Monoclinic Ag3CrH6 from first principles

Ag3CrH6 was derived from Li3RhH6 (C2/m) by replacing Rh by Cr, then replacing Li by Ag.

The geometry is from PBEsol (VASP, 520 eV cutoff) under symmetry constraints. Values from the hybrid HSEsol (VASP), the machine-learned potential PET-OMat-S and the hybrid HSE06 (VASP) follow a separate relaxation.

Computing times, on virtual CPUs of a shared Intel Xeon server
Method | k-points | One run
PBEsol (VASP) | 6×6×6 | not given
HSEsol (VASP) | 3×3×3 | not given
HSE06 (VASP) | 3×3×3 | not given
PET-OMat-S | n/a | under 1 s on 1 CPU
PBEsol+DMFT (w2dynamics) | 8×8×8 | 8.6 min on 8 CPUs
One run is the wall time to compute the 10-atom cell from scratch, at fixed geometry with those k-points, plus any analysis of its bands, orbitals and charges, which differs between methods. Semilocal runs correct the energies, forces and stresses of HSEsol (VASP) and HSE06 (VASP) for a coarse k-mesh, and a single run's time leaves them out. DMFT's k-points and times are for primitive cells, which can have fewer atoms, and one run covers its bands and all the iterations of its loop.

A machine-learned potential finds that this structure, once disturbed, distorts and gains at least 49 meV per atom. HSEsol is HSE06's screened hybrid on PBEsol in place of PBE. Bulk Ag3CrH6 was computed with parallel spins. At its relaxed geometry under PBEsol, one antiparallel start ends within 15 meV per magnetic atom, so the true order is left open.

Property | PBEsol | HSEsol | PET-OMat-S | HSE06
Band gap (eV) | 0.00 | 0.90 | n/a | n/a
Formation energy (eV/atom) | 0.264 | n/a | 0.275 | 0.215
Spin moment per atom (μB) | 0.30 | 0.30 | n/a | 0.30
Volume per atom (Å³) | 9.20 | 9.53 | 10.01 | 10.04
Harmonic-mean hole mass (m_e) | n/a | 0.31 | n/a | n/a
Highest TO phonon at Γ (cm⁻¹) | 1543 | n/a | 1606 | n/a

It has no band gap in PBEsol. GAM in the program VASP disagrees on the volume per atom, giving 11.35 Å³. Dynamical mean-field theory (PBEsol+DMFT in w2dynamics; U = 4.5 eV and J = 0.7 eV on Cr d) describes the paramagnet at 600 K. Such results depend on U and J. The paramagnet is a metal whose carriers scatter strongly off the large moments of Cr, so no mass enhancement is given. It has unscreened d moments of up to 3.2 μB.

At 0 K, PBEsol finds it unstable against strain. In PBEsol it is unstable against its elements.

{"space_group": "C2/m (No. 12)", "abc_angstrom": [8.895, 5.038, 4.734], "angles": [90, 119.82, 90], "sites": [["H", "4i", 0.2935, 0, 0.4573], ["H", "8j", 0.413, 0.233, 0.184], ["Ag", "2a", 0, 0, 0], ["Ag", "4i", 0.7521, 0, 0.2166], ["Cr", "2d", 0, 0.5, 0.5]]}

Cr has 6 H at 1.75 Å.